Relaxed structures: YGa2

The amount of Sn in YGa2 was varied, by putting it in place of one Ga atom in cells of 24, 12 and 6 atoms. In each cell the atoms and the lattice relaxed.

Sn substituting for Ga in YGa2 (P6/mmm), 6.25% Sn, relaxed in PBE (GPAW):
{"group": "P-6m2", "cell": {"a": 8.525, "c": 8.229}, "sites": [["Ga", "1a", 0, 0, 0], ["Ga", "1b", 0, 0, 0.5], ["Ga", "1e", "2/3", "1/3", 0], ["Ga", "3j", 0.1668, 0.3336, 0], ["Ga", "3j", 0.5005, 0.0009, 0], ["Ga", "3k", 0.0167, 0.5083, 0.5], ["Ga", "3k", 0.1644, 0.3289, 0.5], ["Sn", "1f", "2/3", "1/3", 0.5], ["Y", "2h", "1/3", "2/3", 0.246], ["Y", "6n", 0.3287, 0.1644, 0.2476]]}

Sn substituting for Ga in YGa2 (P6/mmm), 12.5% Sn, relaxed in PBE (GPAW):
12
Lattice="-4.2913 0 -4.1138 4.2913 0 -4.1138 0 -7.4406 -4.1138" pbc="T T T"
Sn 0 -4.967 -10.285
Y 0 -0.039 -8.216
Ga -2.031 -6.26 -6.171
Ga 2.031 -6.26 -6.171
Ga 0 -4.925 -6.171
Ga 0 -2.485 -6.171
Ga -2.118 -1.253 -6.171
Ga 2.118 -1.253 -6.171
Y -2.146 -3.68 -4.114
Y 2.146 -3.68 -4.114
Y 0 -0.039 -4.126
Ga 0 -2.362 -2.057

Sn substituting for Ga in YGa2 (P6/mmm), 25% Sn, relaxed in PBE (GPAW):
6
Lattice="4.3078 0 0 -2.1539 3.7307 0 0 0 8.5395" pbc="T T T"
Ga 2.168 1.223 1.531
Sn 0.014 2.466 2.495
Y -2.14 3.71 4.445
Ga 2.168 1.223 6.203
Ga 0.014 2.466 6.654
Y -2.14 3.71 8.464
